Monoclinic Sc4TeSe5 from first principles

This crystal was modelled from Sc2Te3 (R-3c) by replacing 83.3% of the Te by Se in an ordered pattern.

The geometry is from HSE06 (VASP, 450 eV cutoff) under symmetry constraints. Single-point runs followed with OFR2 (VASP). Values from r2SCAN (VASP) and the machine-learned potential SevenNet-l3i5+D3(BJ) follow a separate relaxation.

Computing times, on virtual CPUs of a shared Intel Xeon server
Method | k-points | One run
HSE06 (VASP) | 3×3×3 | 14 min on 16 CPUs
r2SCAN (VASP) | 5×5×5 | 4.1 min on 4 CPUs
OFR2 (VASP) | 5×5×5 | 7.2 min on 1 CPU
SCAN (VASP) | 5×5×5 | 13 min on 1 CPU
B1WC (VASP) | 3×3×3 | 7.7 min on 16 CPUs
SevenNet-l3i5+D3(BJ) | n/a | under 1 s on 1 CPU
One run is the wall time to compute the 10-atom cell from scratch, at fixed geometry with those k-points, plus any analysis of its bands, orbitals and charges, which differs between methods. Semilocal runs correct the energies, forces and stresses of HSE06 (VASP) for a coarse k-mesh, and a single run's time leaves them out.

Spin-orbit coupling is left out of the properties listed below, though the crystal holds Te. OFR2 is an orbital-free form of r2SCAN, made for metals, which takes the density's Laplacian in place of the kinetic energy density. OFR2 typically makes a semiconductor's gap 1.0 eV too narrow. The HSE06 k-mesh is coarse, which can put its gap about 0.05 eV off.

Monoclinic, C2 (No. 5), with a = 11.854 Å, b = 6.837 Å, c = 7.463 Å, β = 123.4°
Sc 4c (0.0925, 0.757, 0.288), 4c (0.1027, 0.243, 0.776)
Se 4c (0.1537, 0.909, 0.003), 4c (0.1558, 0.097, 0.498), 2b (0, 0.561, 1/2)
Te 2a (0, 0.426, 0)

Sc has 5 Se at 2.66 to 2.80 and 1 Te at 2.84 to 2.89 Å.

At 0 K, SevenNet-l3i5+D3(BJ) finds no imaginary vibration in a supercell of 80 atoms. Its HSE06 energy of mixing from Sc2Te3 and Sc2Se3 in the R-3c structure is +16 meV/atom.

Property | Method and value
Band gap (eV) | HSE06 gives 1.75, r2SCAN gives 1.21, OFR2 gives 1.09
Formation energy (eV/atom) | HSE06 gives −1.821, r2SCAN gives −1.832, SevenNet-l3i5+D3(BJ) gives −1.614
Volume per atom (Å³) | HSE06 gives 25.24, r2SCAN gives 25.36, SevenNet-l3i5+D3(BJ) gives 24.54
Bulk modulus (GPa) | SevenNet-l3i5+D3(BJ) gives 68
Harmonic-mean electron mass (m_e) | OFR2 gives 1.266
Harmonic-mean hole mass (m_e) | r2SCAN gives 0.41, OFR2 gives 0.39

In HSE06 the gap is indirect; the valence edge is mainly Se p and Te p.